Relaxed structures: Ca2ZnO3

One point defect at a time was put into Ca2ZnO3: O vacancy (site 1 of 2); O vacancy (site 2 of 2); Ca-on-Zn antisite. The perfect cell has 30 atoms. Its lattice was held, and the atoms relaxed.

A neutral O vacancy (site 1 of 2) in Ca2ZnO3 (Immm), 30-atom cell, relaxed in HSE06:
{"group": "C2/m", "cell": {"a": 10.832, "b": 9.722, "c": 8.028, "beta": 118.39}, "sites": [["Ca", "4g", 0, 0.161, 0], ["Ca", "8j", 0.0995, 0.3326, 0.3977], ["Ca", "8j", 0.2009, 0.1655, 0.8031], ["O", "4h", 0, 0.1521, 0.5], ["O", "4i", 0.1227, 0, 0.931], ["O", "4i", 0.2034, 0.5, 0.3056], ["O", "8j", 0.0952, 0.3427, 0.9021], ["O", "8j", 0.1967, 0.1559, 0.3068], ["Zn", "2b", 0, 0.5, 0], ["Zn", "4i", 0.1162, 0, 0.4236], ["Zn", "4i", 0.2003, 0.5, 0.8008]]}

A neutral O vacancy (site 1 of 2) in Ca2ZnO3 (Immm), 30-atom cell, relaxed in PBEsol:
{"group": "C2/m", "cell": {"a": 10.793, "b": 9.645, "c": 7.997, "beta": 118.44}, "sites": [["Ca", "4g", 0, 0.161, 0], ["Ca", "8j", 0.0996, 0.3329, 0.3982], ["Ca", "8j", 0.201, 0.1657, 0.8028], ["O", "4h", 0, 0.1528, 0.5], ["O", "4i", 0.1225, 0, 0.9302], ["O", "4i", 0.2032, 0.5, 0.3055], ["O", "8j", 0.095, 0.3422, 0.9018], ["O", "8j", 0.1964, 0.1568, 0.3069], ["Zn", "2b", 0, 0.5, 0], ["Zn", "4i", 0.1151, 0, 0.422], ["Zn", "4i", 0.199, 0.5, 0.7997]]}

A neutral O vacancy (site 1 of 2) in Ca2ZnO3 (Immm), 30-atom cell, relaxed in r2SCAN:
{"group": "C2/m", "cell": {"a": 10.827, "b": 9.702, "c": 8.024, "beta": 118.37}, "sites": [["Ca", "4g", 0, 0.1609, 0], ["Ca", "8j", 0.0995, 0.3328, 0.3981], ["Ca", "8j", 0.201, 0.1658, 0.803], ["O", "4h", 0, 0.152, 0.5], ["O", "4i", 0.1233, 0, 0.9316], ["O", "4i", 0.2036, 0.5, 0.306], ["O", "8j", 0.0949, 0.3429, 0.9021], ["O", "8j", 0.1963, 0.1559, 0.3069], ["Zn", "2b", 0, 0.5, 0], ["Zn", "4i", 0.1156, 0, 0.4229], ["Zn", "4i", 0.199, 0.5, 0.7993]]}

A neutral O vacancy (site 1 of 2) in Ca2ZnO3 (Immm), 30-atom cell, relaxed in r2SCAN+D3(BJ):
{"group": "C2/m", "cell": {"a": 10.781, "b": 9.66, "c": 7.989, "beta": 118.42}, "sites": [["Ca", "4g", 0, 0.1611, 0], ["Ca", "8j", 0.0993, 0.3331, 0.3985], ["Ca", "8j", 0.2011, 0.166, 0.8029], ["O", "4h", 0, 0.152, 0.5], ["O", "4i", 0.123, 0, 0.931], ["O", "4i", 0.203, 0.5, 0.3053], ["O", "8j", 0.0951, 0.343, 0.9018], ["O", "8j", 0.1963, 0.1559, 0.3067], ["Zn", "2b", 0, 0.5, 0], ["Zn", "4i", 0.1148, 0, 0.4218], ["Zn", "4i", 0.1986, 0.5, 0.7988]]}

A neutral O vacancy (site 2 of 2) in Ca2ZnO3 (Immm), 30-atom cell, relaxed in HSE06:
29
Lattice="3.1486 2.3519 6.1253 -6.1138 2.3519 3.1708 -1.9768 -4.7037 6.1974" pbc="T T T"
Zn -0.866 -0.194 2.958
O -0.982 -2.254 3.096
O -2.923 0.018 4.206
O -0.06 0.003 5.118
Ca -5.092 -0.113 5.186
O -1.973 -2.45 6.203
Zn -1.994 0.128 6.159
O -2.013 2.352 6.186
Zn -1.958 -4.51 6.383
O -3.922 0.02 7.184
Ca 1.127 -0.014 7.184
O 1.144 2.352 7.193
Ca -4.001 -2.338 7.262
Ca -3.982 2.348 7.34
Ca -0.965 -2.239 8.245
O -0.994 0.027 8.154
O -6.164 -2.355 8.259
Ca -6.059 0 8.309
Ca -0.943 2.353 8.252
O -2.971 -2.055 9.288
Zn -2.953 0 9.3
O -2.974 2.055 9.299
O 0.236 -2.37 10.3
Ca -4.927 -2.348 10.303
Ca 0.158 0 10.292
O -4.968 -0.02 10.465
Ca -1.922 -2.353 11.318
O -2.019 -0.027 11.369
Zn -3.99 -0.128 12.416

A neutral O vacancy (site 2 of 2) in Ca2ZnO3 (Immm), 30-atom cell, relaxed in PBEsol:
29
Lattice="3.117 2.3414 6.0976 -6.072 2.3414 3.1665 -1.97 -4.6828 6.1761" pbc="T T T"
Zn -0.857 -0.179 2.942
O -0.975 -2.245 3.086
O -2.911 0.018 4.19
O -0.063 0.003 5.102
Ca -5.059 -0.109 5.173
Zn -1.985 0.118 6.139
O -1.963 -2.438 6.184
O -2.008 2.341 6.164
Zn -1.95 -4.503 6.369
Ca -3.98 -2.331 7.237
O -3.903 0.019 7.164
Ca 1.108 -0.01 7.157
O 1.112 2.341 7.159
Ca -3.963 2.34 7.316
O -0.995 0.024 8.13
O -6.124 -2.344 8.234
Ca -0.967 -2.232 8.215
Ca -0.947 2.344 8.221
Ca -6.02 0 8.286
O -2.962 -2.055 9.256
Zn -2.945 0 9.267
O -2.966 2.055 9.267
O 0.215 -2.359 10.26
Ca -4.905 -2.34 10.269
Ca 0.143 0 10.252
O -4.945 -0.019 10.428
Ca -1.922 -2.344 11.277
O -2.014 -0.024 11.324
Zn -3.973 -0.118 12.374

A neutral O vacancy (site 2 of 2) in Ca2ZnO3 (Immm), 30-atom cell, relaxed in r2SCAN:
29
Lattice="3.1397 2.3515 6.1194 -6.1032 2.3515 3.1712 -1.9756 -4.7029 6.1937" pbc="T T T"
Zn -0.798 -0.192 2.91
O -0.985 -2.233 3.091
O -2.946 0.019 4.232
O -0.063 0.006 5.103
Ca -5.086 -0.124 5.19
Zn -1.995 0.137 6.147
O -1.977 -2.47 6.2
O -2.007 2.351 6.184
Zn -1.929 -4.511 6.456
O -3.921 0.019 7.196
Ca 1.117 -0.012 7.174
O 1.139 2.351 7.187
Ca -4.002 -2.339 7.26
Ca -3.974 2.353 7.337
O -1.003 0.031 8.137
Ca -0.965 -2.228 8.234
O -6.164 -2.357 8.265
Ca -6.056 0 8.304
Ca -0.94 2.353 8.255
O -2.969 -2.059 9.281
Zn -2.973 0 9.288
O -2.973 2.059 9.295
Ca -4.918 -2.353 10.298
O 0.225 -2.371 10.253
Ca 0.15 0 10.284
O -4.957 -0.019 10.444
Ca -1.913 -2.353 11.306
O -2.033 -0.031 11.366
Zn -3.994 -0.137 12.414

A neutral O vacancy (site 2 of 2) in Ca2ZnO3 (Immm), 30-atom cell, relaxed in r2SCAN+D3(BJ):
29
Lattice="3.1259 2.3398 6.0946 -6.0775 2.3398 3.1589 -1.9678 -4.6795 6.169" pbc="T T T"
Zn -0.821 -0.18 2.922
O -0.979 -2.239 3.08
O -2.917 0.016 4.2
O -0.066 0.004 5.084
Ca -5.06 -0.106 5.167
Zn -1.984 0.116 6.13
O -1.967 -2.441 6.176
O -2.001 2.34 6.158
Zn -1.929 -4.5 6.396
Ca 1.111 -0.01 7.146
Ca -3.985 -2.329 7.229
O -3.9 0.018 7.168
O 1.133 2.34 7.158
Ca -3.962 2.342 7.303
O -1.004 0.025 8.112
O -6.139 -2.343 8.229
Ca -0.959 -2.233 8.205
Ca -0.939 2.342 8.217
Ca -6.026 0 8.273
O -2.958 -2.064 9.244
Zn -2.954 0 9.253
O -2.962 2.064 9.257
O 0.228 -2.356 10.235
Ca 0.144 0 10.241
Ca -4.905 -2.342 10.259
O -4.932 -0.018 10.404
Ca -1.911 -2.342 11.264
O -2.025 -0.025 11.312
Zn -3.971 -0.116 12.361

A neutral Ca-on-Zn antisite in Ca2ZnO3 (Immm), 30-atom cell, relaxed in HSE06:
{"group": "C2/m", "cell": {"a": 10.832, "b": 9.722, "c": 8.028, "beta": 118.39}, "sites": [["Ca", "2a", 0, 0, 0], ["Ca", "4g", 0, 0.3398, 0], ["Ca", "8j", 0.0992, 0.1672, 0.4032], ["Ca", "8j", 0.1989, 0.3342, 0.8015], ["O", "2c", 0, 0, 0.5], ["O", "4h", 0, 0.3497, 0.5], ["O", "4i", 0.1191, 0.5, 0.9265], ["O", "4i", 0.2029, 0, 0.306], ["O", "8j", 0.1005, 0.1635, 0.8946], ["O", "8j", 0.198, 0.3465, 0.304], ["Zn", "4i", 0.1157, 0.5, 0.4241], ["Zn", "4i", 0.2071, 0, 0.8028]]}

A neutral Ca-on-Zn antisite in Ca2ZnO3 (Immm), 30-atom cell, relaxed in PBEsol:
{"group": "C2/m", "cell": {"a": 10.793, "b": 9.645, "c": 7.997, "beta": 118.44}, "sites": [["Ca", "2a", 0, 0, 0], ["Ca", "4g", 0, 0.3399, 0], ["Ca", "8j", 0.0992, 0.1675, 0.4032], ["Ca", "8j", 0.199, 0.334, 0.8011], ["O", "2c", 0, 0, 0.5], ["O", "4h", 0, 0.3495, 0.5], ["O", "4i", 0.1192, 0.5, 0.926], ["O", "4i", 0.2015, 0, 0.3045], ["O", "8j", 0.1002, 0.164, 0.8949], ["O", "8j", 0.198, 0.3461, 0.3039], ["Zn", "4i", 0.1156, 0.5, 0.4232], ["Zn", "4i", 0.2057, 0, 0.8031]]}

A neutral Ca-on-Zn antisite in Ca2ZnO3 (Immm), 30-atom cell, relaxed in r2SCAN:
{"group": "C2/m", "cell": {"a": 10.827, "b": 9.702, "c": 8.024, "beta": 118.37}, "sites": [["Ca", "2a", 0, 0, 0], ["Ca", "4g", 0, 0.3397, 0], ["Ca", "8j", 0.0992, 0.1675, 0.4033], ["Ca", "8j", 0.1991, 0.334, 0.8012], ["O", "2c", 0, 0, 0.5], ["O", "4h", 0, 0.35, 0.5], ["O", "4i", 0.1193, 0.5, 0.9263], ["O", "4i", 0.2025, 0, 0.3058], ["O", "8j", 0.1005, 0.1634, 0.8946], ["O", "8j", 0.1979, 0.3467, 0.3039], ["Zn", "4i", 0.1153, 0.5, 0.4231], ["Zn", "4i", 0.2066, 0, 0.8029]]}

A neutral Ca-on-Zn antisite in Ca2ZnO3 (Immm), 30-atom cell, relaxed in r2SCAN+D3(BJ):
{"group": "C2/m", "cell": {"a": 10.781, "b": 9.66, "c": 7.989, "beta": 118.42}, "sites": [["Ca", "2a", 0, 0, 0], ["Ca", "4g", 0, 0.3394, 0], ["Ca", "8j", 0.0993, 0.1676, 0.4035], ["Ca", "8j", 0.1991, 0.334, 0.8007], ["O", "2c", 0, 0, 0.5], ["O", "4h", 0, 0.35, 0.5], ["O", "4i", 0.1179, 0.5, 0.9241], ["O", "4i", 0.2024, 0, 0.306], ["O", "8j", 0.1009, 0.163, 0.8945], ["O", "8j", 0.1979, 0.3467, 0.3034], ["Zn", "4i", 0.1141, 0.5, 0.421], ["Zn", "4i", 0.2059, 0, 0.8032]]}
